Relaxed structures: NaI3O8

In NaI3O8, a fraction x of the Na atoms was replaced by Li. Every composition used one cell of 24 atoms with 2 of these sites, and the atoms and the lattice relaxed.

NaI3O8 (P-4), relaxed in PBE:
{"group": "P-4", "cell": {"a": 8.291, "c": 6.005}, "sites": [["I", "2g", 0, 0.5, 0.3711], ["I", "4h", 0.2521, 0.7212, 0.877], ["Na", "1b", 0, 0, 0.5], ["Na", "1d", 0.5, 0.5, 0.5], ["O", "4h", 0.0461, 0.6688, 0.1816], ["O", "4h", 0.0807, 0.7612, 0.6959], ["O", "4h", 0.2377, 0.4203, 0.3474], ["O", "4h", 0.2764, 0.5059, 0.8361]]}
